Relaxed structures: Ti2Si3C5

In Ti2Si3C5, one Ti atom in 6 (site 1 of 2) was replaced by Sc or V. All runs used one cell of 30 atoms, in which the atoms and the lattice relaxed.

Ti2Si3C5 (P3m1), relaxed in r2SCAN (VASP):
{"group": "P3m1", "cell": {"a": 3.171, "c": 13.13}, "sites": [["C", "1a", 0, 0, 0.5515], ["C", "1a", 0, 0, 0.9545], ["C", "1b", "1/3", "2/3", 0.143], ["C", "1b", "1/3", "2/3", 0.7389], ["C", "1c", "2/3", "1/3", 0.3623], ["Si", "1a", 0, 0, 0.4052], ["Si", "1b", "1/3", "2/3", 0.5972], ["Si", "1b", "1/3", "2/3", 0.9983], ["Ti", "1a", 0, 0, 0.7961], ["Ti", "1c", "2/3", "1/3", 0.203]]}

Ti2Si3C5 (P3m1), relaxed in PBE (GPAW):
{"group": "P3m1", "cell": {"a": 3.187, "c": 13.203}, "sites": [["C", "1a", 0, 0, 0.5515], ["C", "1a", 0, 0, 0.9543], ["C", "1b", "1/3", "2/3", 0.1433], ["C", "1b", "1/3", "2/3", 0.7393], ["C", "1c", "2/3", "1/3", 0.362], ["Si", "1a", 0, 0, 0.405], ["Si", "1b", "1/3", "2/3", 0.5972], ["Si", "1b", "1/3", "2/3", 0.9982], ["Ti", "1a", 0, 0, 0.7962], ["Ti", "1c", "2/3", "1/3", 0.203]]}

Sc substituting for Ti (site 1 of 2) in Ti2Si3C5 (P3m1), 1 in 6, spin-polarized, relaxed in r2SCAN (VASP):
{"group": "P31m", "cell": {"a": 5.504, "c": 13.258}, "sites": [["C", "1a", 0, 0, 0.554], ["C", "1a", 0, 0, 0.9602], ["C", "2b", "1/3", "2/3", 0.547], ["C", "2b", "1/3", "2/3", 0.9579], ["C", "3c", 0, 0.3339, 0.1452], ["C", "3c", 0, 0.3619, 0.7339], ["C", "3c", 0, 0.6685, 0.3622], ["Sc", "1a", 0, 0, 0.7925], ["Si", "1a", 0, 0, 0.4061], ["Si", "2b", "1/3", "2/3", 0.4034], ["Si", "3c", 0, 0.3327, 0.0012], ["Si", "3c", 0, 0.3395, 0.5944], ["Ti", "2b", "1/3", "2/3", 0.7991], ["Ti", "3c", 0, 0.6671, 0.204]]}

Sc substituting for Ti (site 1 of 2) in Ti2Si3C5 (P3m1), 1 in 6, spin-polarized, relaxed in PBE (GPAW):
{"group": "P31m", "cell": {"a": 5.532, "c": 13.324}, "sites": [["C", "1a", 0, 0, 0.0401], ["C", "1a", 0, 0, 0.4462], ["C", "2b", "1/3", "2/3", 0.0424], ["C", "2b", "1/3", "2/3", 0.4528], ["C", "3c", 0, 0.3338, 0.8547], ["C", "3c", 0, 0.3606, 0.2655], ["C", "3c", 0, 0.6685, 0.6381], ["Sc", "1a", 0, 0, 0.2074], ["Si", "1a", 0, 0, 0.5941], ["Si", "2b", "1/3", "2/3", 0.5968], ["Si", "3c", 0, 0.3329, 0.999], ["Si", "3c", 0, 0.339, 0.4055], ["Ti", "2b", "1/3", "2/3", 0.2008], ["Ti", "3c", 0, 0.667, 0.796]]}

V substituting for Ti (site 1 of 2) in Ti2Si3C5 (P3m1), 1 in 6, relaxed in r2SCAN (VASP):
{"group": "P31m", "cell": {"a": 5.474, "c": 13.094}, "sites": [["C", "1a", 0, 0, 0.5507], ["C", "1a", 0, 0, 0.9505], ["C", "2b", "1/3", "2/3", 0.554], ["C", "2b", "1/3", "2/3", 0.9534], ["C", "3c", 0, 0.3181, 0.741], ["C", "3c", 0, 0.3325, 0.1416], ["C", "3c", 0, 0.6661, 0.3629], ["Si", "1a", 0, 0, 0.4044], ["Si", "2b", "1/3", "2/3", 0.4052], ["Si", "3c", 0, 0.3306, 0.5979], ["Si", "3c", 0, 0.3345, 0.9975], ["Ti", "2b", "1/3", "2/3", 0.7964], ["Ti", "3c", 0, 0.6658, 0.202], ["V", "1a", 0, 0, 0.7975]]}

V substituting for Ti (site 1 of 2) in Ti2Si3C5 (P3m1), 1 in 6, relaxed in PBE (GPAW):
{"group": "P31m", "cell": {"a": 5.503, "c": 13.17}, "sites": [["C", "1a", 0, 0, 0.5508], ["C", "1a", 0, 0, 0.9504], ["C", "2b", "1/3", "2/3", 0.554], ["C", "2b", "1/3", "2/3", 0.9531], ["C", "3c", 0, 0.3186, 0.7413], ["C", "3c", 0, 0.3326, 0.1419], ["C", "3c", 0, 0.6661, 0.3626], ["Si", "1a", 0, 0, 0.4041], ["Si", "2b", "1/3", "2/3", 0.4049], ["Si", "3c", 0, 0.3308, 0.5979], ["Si", "3c", 0, 0.3345, 0.9975], ["Ti", "2b", "1/3", "2/3", 0.7966], ["Ti", "3c", 0, 0.6658, 0.2021], ["V", "1a", 0, 0, 0.7978]]}
